Monoclinic HfTaTi2N2 from first principles

This crystal was built from HfZrTi2N2 (Pm; itself made from Ti2N by substitution) by replacing Zr by Ta.

r2SCAN: meta-GGA DFT (our DFT code), gave the structure
HSE06: hybrid DFT (our DFT code), relaxed for itself

Computing times, on virtual CPUs of a shared AMD EPYC server
Method | k-points | One run
r2SCAN (our DFT code) | 7×11×7 | 94 s on 1 CPU
TM (VASP) | 7×11×7 | not given
r2SCAN+SOC (our DFT code) | 7×11×7 | 1.9 min on 2 CPUs
HSE06 (our DFT code) | 6×9×6 | 2.6 min on 2 CPUs
PBEsol+DMFT (w2dynamics) | 12×8×6 | not given
One run is the wall time to compute the 6-atom cell from scratch, at fixed geometry with those k-points, plus any analysis of its bands, orbitals and charges, which differs between methods. DMFT's k-points and times are for primitive cells, which can have fewer atoms, and one run covers its bands and all the iterations of its loop.

The plasma energy is the unscreened one, from the bands' slopes on the Fermi surface, which was sampled on a fine grid of its own, and not on the k-mesh. It is not the plasmon's energy, which is shifted by transitions between bands. Among metals that have been measured, Drude fits to optical data mostly come within 10% of such values for simple and noble metals. They are up to about 40% lower for transition metals and their compounds, and lower still for strongly correlated ones. The mean over directions is a root mean square. Spin-orbit coupling can matter with Hf and Ta: in tests on metals with 5d elements, it lowered the plasma energy by 5% typically and 17% at most. The resistivity is only the part that phonons cause in a perfect, ordered crystal, by the Boltzmann equation with harmonic phonons and no thermal expansion. In tests, half of 74 compounds measured 1.1 to 2 times r2SCAN's value, or 1.2 to 2.1 times PBEsol's, in part from their defects. A quarter measured more, carbides often several times as much, and a few about a third less than was computed. Spin-orbit coupling is left out, and can matter with Hf or Ta: in tests with Ta, W, Re, Ir and Pt, leaving it out put the resistivity 4 to 36% low. The mean over directions is the inverse of the mean conductivity, and is near a polycrystal's value. HSE06 tends to make a metal's bands too wide and its moments too large, so a GGA is often nearer to measurement.

The crystal is monoclinic (Pm). Its primitive cell in fractional coordinates:
a, b, c = 5.261, 3.067, 4.928 Å; α, β, γ = 90°, 91.33°, 90°
N 0.4822 0.5 0.5019
N 0.0148 0 0.9932
Ti 0.171 0.5 0.7639
Ti 0.3328 0 0.2609
Ta 0.6712 0 0.7393
Hf 0.8278 0.5 0.2408

At 0 K, r2SCAN finds no imaginary vibration in a supercell of 96 atoms.

Method | Formation energy (eV/atom) | Volume per atom (Å³) | Resistivity from phonons at 300 K (mean over directions), in μΩ cm | Drude plasma energy (mean over directions), in eV
r2SCAN | −1.301 | 13.25 | 46.4 | 3.25
HSE06 | −1.258 | 13.14 | n/a | n/a

It has no band gap in r2SCAN. It has none in HSE06 either. Dynamical mean-field theory (PBEsol+DMFT in w2dynamics; U = 4.6 eV and J = 0.57 eV on Ti d; a static U of 6 eV on N p) describes the paramagnet at 600 K. Such results depend on U and J, and some true Mott insulators stay metals. The paramagnet is a Fermi liquid. It has a mass enhancement of 1.1 and no large unscreened d moment.